Relaxed structures: PdNiGeSi

Films of PdNiGeSi with (010) faces were cut to different thicknesses. Each has the bulk's composition, and bare surfaces. Indices refer to the conventional cell of the ordered crystal (Pmc21). The in-plane lattice was held at the bulk's, and all atoms relaxed.

The (010) surface of PdNiGeSi (Pmc21), 11.8 Å film, relaxed in PBEsol (VASP):
16
Lattice="5.4396 0 0 0 3.433 0 0 0 24.0777" pbc="T T F"
Pd 5.172 1.717 6.721
Si 3.714 0 7.333
Ge 1.803 1.717 8.049
Ni 0.121 0 8.747
Ni 2.764 0 9.456
Ge 4.464 1.717 9.95
Si 1.012 0 10.916
Pd 2.708 1.717 11.677
Pd 5.428 1.717 12.401
Si 3.731 0 13.161
Ge 1.745 1.717 14.127
Ni 0.044 0 14.622
Ni 2.841 0 15.33
Ge 4.523 1.717 16.029
Si 0.995 0 16.745
Pd 2.452 1.717 17.357

The (010) surface of PdNiGeSi (Pmc21), 17.7 Å film, relaxed in PBEsol (VASP):
24
Lattice="5.4396 0 0 0 3.433 0 0 0 29.9905" pbc="T T F"
Pd 5.166 1.717 6.723
Si 3.71 0 7.335
Ge 1.797 1.717 8.052
Ni 0.115 0 8.754
Ni 2.752 0 9.455
Ge 4.456 1.717 9.951
Si 1.002 0 10.926
Pd 2.7 1.717 11.674
Pd 5.416 1.717 12.41
Si 3.723 0 13.167
Ge 1.744 1.717 14.117
Ni 0.057 0 14.638
Ni 2.777 0 15.353
Ge 4.464 1.717 15.874
Si 1.003 0 16.823
Pd 2.696 1.717 17.58
Pd 5.42 1.717 18.316
Si 3.722 0 19.065
Ge 1.736 1.717 20.04
Ni 0.032 0 20.536
Ni 2.835 0 21.237
Ge 4.516 1.717 21.938
Si 0.99 0 22.656
Pd 2.447 1.717 23.267
